Relaxed structures: ScCuO2

In ScCuO2, one O atom in 14 was replaced by Si or Ge. All runs used one cell of 28 atoms, in which the atoms and the lattice relaxed.

Si substituting for O in ScCuO2 (R-3m), 1 in 14, relaxed in r2SCAN:
28
Lattice="-3.0596 -3.6606 -5.5158 -1.4145 4.7811 -5.7131 5.0344 -0.8214 -5.8252" pbc="T T T"
O 1.991 1.161 -13.26
O -1.155 1.212 -13.102
O 0.511 -1.682 -13.022
Cu 2.04 1.477 -11.352
Cu -1.316 1.176 -11.275
Cu 0.873 -2.598 -11.21
Si 3.052 3.648 -10.528
O 0.261 -1.648 -9.515
O -1.383 1.034 -9.452
O 1.795 1.083 -9.492
Sc -1.343 -2.696 -8.723
Sc 3.537 0.189 -8.698
Sc 1.831 -2.585 -8.485
Sc 0.261 0.142 -8.467
Sc -1.378 2.918 -8.485
Sc -2.936 0.041 -8.259
Sc 1.814 2.862 -8.176
O 1.956 -0.779 -7.482
O -1.317 -0.857 -7.406
O 0.159 1.999 -7.347
Cu -2.268 -3.184 -5.962
Cu 2.093 -0.99 -5.666
Cu -1.487 -0.922 -5.591
Cu -0.497 2.847 -5.618
O 1.752 -1.054 -3.884
O 0.077 1.973 -3.934
O -1.612 -0.908 -3.778
O 0.193 0.077 -2.192

Si substituting for O in ScCuO2 (R-3m), 1 in 14, relaxed in PBEsol:
28
Lattice="-3.065 -3.6559 -5.4854 -1.4221 4.7539 -5.6648 4.9972 -0.8233 -5.7656" pbc="T T T"
O 1.937 1.132 -13.15
O -1.184 1.197 -13.006
O 0.472 -1.698 -12.911
Cu 1.996 1.464 -11.263
Cu -1.339 1.18 -11.189
Cu 0.825 -2.601 -11.124
Si 2.98 3.599 -10.412
O 0.239 -1.644 -9.458
O -1.399 1.025 -9.378
O 1.768 1.084 -9.408
Sc -1.354 -2.697 -8.664
Sc 3.5 0.187 -8.619
Sc 1.805 -2.584 -8.436
Sc 0.239 0.132 -8.405
Sc -1.393 2.892 -8.398
Sc -2.949 0.028 -8.212
Sc 1.784 2.843 -8.062
O -1.336 -0.872 -7.363
O 1.918 -0.786 -7.429
O 0.129 1.964 -7.271
Cu -2.285 -3.188 -5.916
Cu 2.068 -1.003 -5.622
Cu -1.497 -0.94 -5.556
Cu -0.51 2.816 -5.573
O 0.073 1.963 -3.908
O 1.757 -1.056 -3.837
O -1.601 -0.905 -3.752
O 0.187 0.075 -2.172

Si substituting for O in ScCuO2 (R-3m), 1 in 14, relaxed in r2SCAN+D3(BJ)-ATM:
28
Lattice="-3.0448 -3.6464 -5.4953 -1.406 4.7671 -5.6957 5.0214 -0.8173 -5.8104" pbc="T T T"
O 1.99 1.158 -13.222
O -1.136 1.219 -13.062
O 0.523 -1.672 -12.979
Cu 2.028 1.463 -11.321
Cu 0.873 -2.586 -11.177
Cu -1.286 1.181 -11.239
Si 3.04 3.629 -10.503
O 0.262 -1.635 -9.496
O 1.792 1.082 -9.466
O -1.369 1.036 -9.422
Sc -1.332 -2.685 -8.694
Sc 3.53 0.192 -8.67
Sc 1.832 -2.576 -8.474
Sc -1.365 2.914 -8.451
Sc 0.265 0.145 -8.437
Sc -2.923 0.046 -8.245
Sc 1.818 2.858 -8.146
O 1.955 -0.776 -7.461
O -1.308 -0.852 -7.384
O 0.166 1.991 -7.315
Cu -2.239 -3.163 -5.924
Cu 2.08 -0.995 -5.65
Cu -1.471 -0.907 -5.573
Cu -0.494 2.836 -5.605
O 1.743 -1.053 -3.869
O 0.076 1.961 -3.931
O -1.598 -0.901 -3.765
O 0.196 0.083 -2.172

Si substituting for O in ScCuO2 (R-3m), 1 in 14, relaxed in HSE06:
28
Lattice="-3.0893 -3.6833 -5.6179 -1.4474 4.7744 -5.7841 4.9783 -0.8365 -5.8683" pbc="T T T"
O 1.902 1.131 -13.418
O -1.26 1.164 -13.257
O 0.401 -1.724 -13.216
Cu 1.932 1.374 -11.484
Cu -1.394 1.116 -11.416
Cu 0.788 -2.571 -11.349
Si 3.017 3.686 -10.587
O 0.21 -1.67 -9.583
O -1.454 1.002 -9.578
O 1.739 1.065 -9.594
Sc -1.387 -2.72 -8.833
Sc 3.466 0.168 -8.799
Sc 0.203 0.128 -8.575
Sc -1.444 2.88 -8.632
Sc 1.766 -2.593 -8.536
Sc -2.978 0.004 -8.349
Sc 1.75 2.848 -8.283
O 1.894 -0.783 -7.569
O -1.37 -0.879 -7.495
O 0.092 1.995 -7.484
Cu -2.368 -3.234 -6.146
Cu 2.04 -0.97 -5.747
Cu -1.521 -0.934 -5.664
Cu -0.523 2.811 -5.686
O 1.814 -1.043 -3.952
O 0.07 1.985 -3.94
O -1.644 -0.935 -3.836
O 0.164 0.034 -2.277

Ge substituting for O in ScCuO2 (R-3m), 1 in 14, relaxed in r2SCAN:
28
Lattice="-3.4266 -3.6197 -5.7256 -1.7933 4.7736 -5.8406 4.7165 -0.8174 -5.5463" pbc="T T T"
O -1.993 1.151 -13.281
O -0.454 -1.603 -13.126
O 1.213 1.282 -13.058
Cu -2.244 1.047 -11.375
Cu -0.345 -1.719 -11.295
Cu 1.765 2.055 -11.247
Ge -4.715 0.845 -10.488
O -0.196 -1.715 -9.466
O -1.84 1.017 -9.505
O 1.298 1.061 -9.523
Sc 3.014 0.193 -8.75
Sc -1.938 2.971 -8.71
Sc -1.839 -2.655 -8.511
Sc -0.255 0.16 -8.488
Sc 1.31 2.876 -8.469
Sc 1.43 -2.541 -8.241
Sc -3.382 0.135 -8.175
O -0.314 2.08 -7.486
O -1.806 -0.862 -7.366
O 1.399 -0.694 -7.407
Cu 3.869 -0.358 -6.017
Cu -0.183 2.288 -5.669
Cu -2.221 -1.813 -5.639
Cu 1.538 -0.827 -5.588
O -1.776 -0.92 -3.912
O 0.025 2.052 -3.88
O 1.582 -0.948 -3.771
O -0.164 0.129 -2.194

Ge substituting for O in ScCuO2 (R-3m), 1 in 14, relaxed in PBEsol:
28
Lattice="-3.4006 -3.609 -5.6765 -1.7763 4.7463 -5.7843 4.7138 -0.8226 -5.5138" pbc="T T T"
O -1.95 1.127 -13.172
O -0.427 -1.615 -13.03
O 1.241 1.261 -12.946
Cu -2.228 1.025 -11.285
Cu -0.333 -1.738 -11.209
Cu 1.786 2.027 -11.157
Ge -4.646 0.818 -10.377
O 1.305 1.047 -9.466
O -0.178 -1.72 -9.392
O -1.826 0.999 -9.423
Sc 3.02 0.188 -8.693
Sc -1.92 2.945 -8.633
Sc -1.81 -2.651 -8.43
Sc -0.237 0.151 -8.428
Sc 1.319 2.856 -8.414
Sc 1.445 -2.54 -8.181
Sc -3.35 0.123 -8.066
O 1.419 -0.694 -7.362
O -0.293 2.055 -7.431
O -1.763 -0.866 -7.293
Cu 3.877 -0.373 -5.977
Cu -2.193 -1.8 -5.593
Cu 1.551 -0.826 -5.552
Cu -0.16 2.277 -5.625
O -1.77 -0.922 -3.884
O 0.027 2.055 -3.836
O 1.574 -0.944 -3.743
O -0.16 0.127 -2.179

Ge substituting for O in ScCuO2 (R-3m), 1 in 14, relaxed in r2SCAN+D3(BJ)-ATM:
28
Lattice="-3.4171 -3.6059 -5.7088 -1.789 4.7601 -5.8261 4.6983 -0.8123 -5.5282" pbc="T T T"
O -1.989 1.151 -13.244
O -0.463 -1.593 -13.089
O 1.202 1.285 -13.016
Cu -0.358 -1.702 -11.261
Cu -2.227 1.045 -11.345
Cu 1.759 2.051 -11.216
Ge -4.695 0.844 -10.461
O -1.836 1.015 -9.48
O 1.288 1.056 -9.505
O -0.201 -1.705 -9.438
Sc 3.002 0.197 -8.726
Sc -1.933 2.964 -8.682
Sc -1.838 -2.642 -8.482
Sc -0.256 0.162 -8.459
Sc 1.305 2.872 -8.456
Sc 1.421 -2.533 -8.226
Sc -3.376 0.139 -8.145
O -0.313 2.076 -7.465
O 1.394 -0.688 -7.388
O -1.8 -0.853 -7.336
Cu 3.84 -0.348 -5.988
Cu -0.174 2.281 -5.654
Cu -2.214 -1.804 -5.625
Cu 1.516 -0.823 -5.572
O -1.766 -0.918 -3.908
O 0.03 2.045 -3.867
O 1.571 -0.942 -3.76
O -0.168 0.13 -2.178

Ge substituting for O in ScCuO2 (R-3m), 1 in 14, relaxed in HSE06:
28
Lattice="-3.3881 -3.6735 -5.8013 -1.7253 4.7155 -5.865 4.7666 -0.8457 -5.6711" pbc="T T T"
Ge -0.027 -0.066 -16.189
O -1.867 1.038 -13.414
O -0.308 -1.729 -13.291
O 1.362 1.159 -13.27
Cu -1.971 0.967 -11.508
Cu -0.218 -1.802 -11.44
Cu 1.832 1.929 -11.407
O -0.111 -1.788 -9.588
O -1.78 0.945 -9.622
O 1.356 1.001 -9.585
Sc 3.086 0.147 -8.899
Sc -1.848 2.893 -8.813
Sc -1.745 -2.725 -8.66
Sc -0.183 0.081 -8.587
Sc 1.375 2.784 -8.485
Sc 1.516 -2.586 -8.362
Sc -3.309 0.048 -8.282
O -0.262 1.989 -7.566
O -1.747 -0.954 -7.496
O 1.479 -0.762 -7.507
Cu 3.991 -0.416 -6.266
Cu -2.191 -1.856 -5.691
Cu 1.605 -0.867 -5.669
Cu -0.17 2.214 -5.74
O -1.767 -0.931 -3.925
O 0.002 2.102 -3.934
O 1.653 -0.969 -3.834
O -0.096 0.106 -2.302
